Relaxed structures: LiCa2AgCl6

One point defect at a time was put into LiCa2AgCl6: Ca vacancy (site 2 of 2); Ag interstitial. The perfect cell has 30 atoms. Its lattice was held, and the atoms relaxed.

LiCa2AgCl6 (R3), relaxed in PBEsol (VASP):
{"group": "R3", "cell": {"a": 6.697, "c": 18.305}, "sites": [["Ag", "3a", 0, 0, 0.5017], ["Ca", "3a", 0, 0, 0.3063], ["Ca", "3a", 0, 0, 0.8017], ["Cl", "9b", 0.026, 0.3371, 0.066], ["Cl", "9b", 0.0344, 0.6724, 0.5695], ["Li", "3a", 0, 0, 0.9978]]}

A neutral Ca vacancy (site 2 of 2) in LiCa2AgCl6 (R3), 30-atom cell, spin-polarized, relaxed in PBEsol (VASP):
29
Lattice="3.3483 -5.7994 0 -3.3483 -5.7994 0 0 0 -18.3049" pbc="T T T"
Li -0.06 -0.112 -18.251
Cl -1.206 -5.907 -17.332
Cl -1.095 -2.02 -17.26
Cl -0.942 -9.803 -17.056
Ca 0.006 -4.028 -15.878
Cl 0.876 -6.078 -14.219
Cl 0.929 -1.831 -14.226
Ag -0.193 -8.174 -13.662
Cl -1.683 -3.863 -13.708
Li 0.096 -3.06 -12.358
Cl -1.057 -9.375 -11.528
Cl 2.352 -7.342 -10.91
Cl -1.308 -5.546 -10.788
Ca -0.044 -7.628 -9.737
Ag 0.031 -11.464 -9.43
Cl 1.287 -5.849 -8.063
Cl 0.925 -9.602 -8.025
Cl -1.935 -7.656 -7.797
Ca -0.002 -3.866 -6.675
Li -0.175 -7.806 -5.893
Cl 2.098 -7.883 -5.095
Cl -0.968 -5.736 -4.959
Cl 2.057 -3.86 -4.924
Ca -0.03 -0.123 -3.646
Ag -0.008 -4.025 -2.888
Cl 0.972 -9.88 -1.951
Cl 1.081 -1.914 -1.963
Cl 1.33 -5.96 -1.828
Ca -0.013 -7.87 -0.374

A neutral Ag interstitial in LiCa2AgCl6 (R3), 30-atom cell, spin-polarized, relaxed in PBEsol (VASP):
31
Lattice="3.3483 -5.7994 0 -3.3483 -5.7994 0 0 0 -18.3049" pbc="T T T"
Cl -0.997 -9.678 -16.995
Cl 2.184 -7.623 -16.995
Cl -1.186 -5.896 -16.995
Ca 0 -3.866 -15.634
Ag 0 -7.733 -15.178
Cl 0.963 -5.665 -13.859
Cl -2.04 -3.801 -13.859
Cl 1.076 -2.132 -13.859
Ca 0 0 -12.626
Li 0 -3.866 -12.134
Cl -1.218 -5.649 -10.944
Cl 2.152 -4.03 -10.944
Cl -0.935 -1.921 -10.944
Ca 0 -7.733 -9.745
Ag 0 0 -9.074
Cl 0.969 -9.489 -7.9
Cl -2.006 -7.694 -7.9
Cl 1.037 -6.015 -7.9
Ca 0 -3.866 -6.677
Li 0 -7.733 -6.171
Cl -0.948 -5.766 -4.979
Cl 2.119 -3.738 -4.979
Cl -1.171 -2.095 -4.979
Ca 0 0 -3.748
Ag 0 -3.866 -3.193
Cl 0.686 -9.777 -1.86
Cl -2.114 -7.304 -1.86
Cl 1.428 -6.116 -1.86
Ag 0 -3.866 -0.539
Ca 0 -7.733 -0.339
Li 0 0 -0.248
